Relaxed structures: TiMoSi4

In TiMoSi4, every Ti atom was replaced by V, Zr or Hf. Each began in the structure of TiMoSi4, and the atoms and the lattice relaxed within its symmetry.

VMoSi4 (F222), held on the lattice of TiMoSi4, relaxed in PBEsol (VASP):
{"group": "F222", "cell": {"a": 4.653, "b": 8.185, "c": 8.519}, "sites": [["Mo", "4d", 0.25, 0.25, 0.75], ["Si", "8f", 0, 0.1566, 0], ["Si", "8i", 0.25, 0.0867, 0.25], ["V", "4b", 0, 0, 0.5]]}
